Triclinic NiTa2O6 from first principles

NiTa2O6 was derived from NiV2O6 (P-1) by replacing V by Ta.

PBEsol: plane-wave DFT, gave the structure
HSE06: hybrid DFT, at the PBEsol geometry
PET-OMat-S: machine-learned potential, relaxed for itself

Computing times, on virtual CPUs of a shared Intel Xeon (Granite Rapids) server
Method | k-points | One run
PBEsol | 5×3×3 | 82 s on 8 CPUs
r2SCAN | 5×3×3 | 5.2 min on 2 CPUs
HSE06 | 3×2×2 | 8 min on 4 CPUs
PET-OMat-S | n/a | under 1 s on 1 CPU
One run is the wall time to compute the 27-atom cell from scratch, at fixed geometry with those k-points, plus any analysis of its bands, orbitals and charges, which differs between methods.

Bulk NiTa2O6 was computed with parallel spins. At its relaxed geometry under PBEsol, the lower of two antiparallel starts ends within 15 meV per magnetic atom, so the true order is left open.

Triclinic, P-1 (No. 2), with a = 4.979 Å, b = 7.382 Å, c = 9.168 Å, α = 77.6°, β = 90.0°, γ = 85.7°
O 2i (0.246, 0.460, 0.757), 2i (0.289, 0.474, 0.429), 2i (0.287, 0.477, 0.078), 2i (0.334, 0.786, 0.200), 2i (0.671, 0.162, 0.118), 2i (0.678, 0.158, 0.504), 2i (0.167, 0.138, 0.644), 2i (0.101, 0.174, 0.301), 2i (0.163, 0.139, 0.984)
Ta 2i (0.102, 0.424, 0.262), 2i (0.459, 0.279, 0.609), 2i (0.543, 0.719, 0.032)
Ni 2i (0.008, 0.006, 0.834), 1b (0, 0, 1/2)

At 0 K, PET-OMat-S finds no imaginary vibration in a supercell of 54 atoms.

Method | Band gap (eV) | Formation energy (eV/atom) | Spin moment per atom (μB) | Volume per atom (Å³)
PBEsol | 0.91 | −2.278 | 0.22 | 12.15
HSE06 | 4.09 | n/a | 0.22 | n/a
PET-OMat-S | n/a | n/a | n/a | 12.92

In PBEsol the valence edge is mainly Ni d; the conduction edge is mainly Ni d.

A sample of this composition has been made, with a cell that fits P42/mnm (quoted by Law et al., 2014).